KSc2Br6 (P-31m)

The starting structure is a calculated one from the Alexandria database (agm005689264).

r2SCAN: meta-GGA DFT (VASP), gave the structure
PBEsol: plane-wave DFT (Quantum ESPRESSO), relaxed for itself
PET-OMat-S: machine-learned potential, relaxed for itself

Computing times, on virtual CPUs of a shared Intel Xeon server
Method | k-points | One run
r2SCAN (VASP) | 6×6×5 | not given
r2SCAN (GPAW) | 6×6×5 | 9.5 min on 8 CPUs
PBEsol (Quantum ESPRESSO) | 6×6×5 | not given
rSCAN (VASP) | 6×6×5 | not given
PET-OMat-S | n/a | under 1 s on 1 CPU
One run is the wall time to compute the 9-atom cell from scratch, at fixed geometry with those k-points, plus any analysis of its bands, orbitals and charges, which differs between methods.

The formation energy's elemental references include the Br2 molecule. The density of states is a broadened average over interpolated bands, and can be 20% or more from the value at the Fermi level itself.

Property | Method and value
Formation energy (eV/atom) | r2SCAN gives −2.020, PBEsol gives −1.837, PET-OMat-S gives −1.832
Volume per atom (Å³) | r2SCAN gives 33.77, PBEsol gives 32.79, PET-OMat-S gives 35.25
Density of states at E_F (states/eV per atom) | r2SCAN gives 1.13, PBEsol gives 1.01

It has no band gap in r2SCAN, and the states at the Fermi level are mainly Sc d. The hybrid HSE06 in the program VASP has no result, as it failed a test of convergence.

At 0 K, PET-OMat-S finds a vibration that is very soft or unstable.

The crystal is trigonal (P-31m). Its primitive cell in extended XYZ format, in Å:
9
Lattice="6.8451 0 0 -3.4225 5.928 0 0 0 7.4903" pbc="T T T"
K 0 0 0
Sc 0 3.952 3.745
Sc 3.423 1.976 3.745
Br 2.452 0 2.177
Br 4.394 0 5.313
Br -1.226 2.123 2.177
Br -2.197 3.805 5.313
Br 2.197 3.805 2.177
Br 1.226 2.123 5.313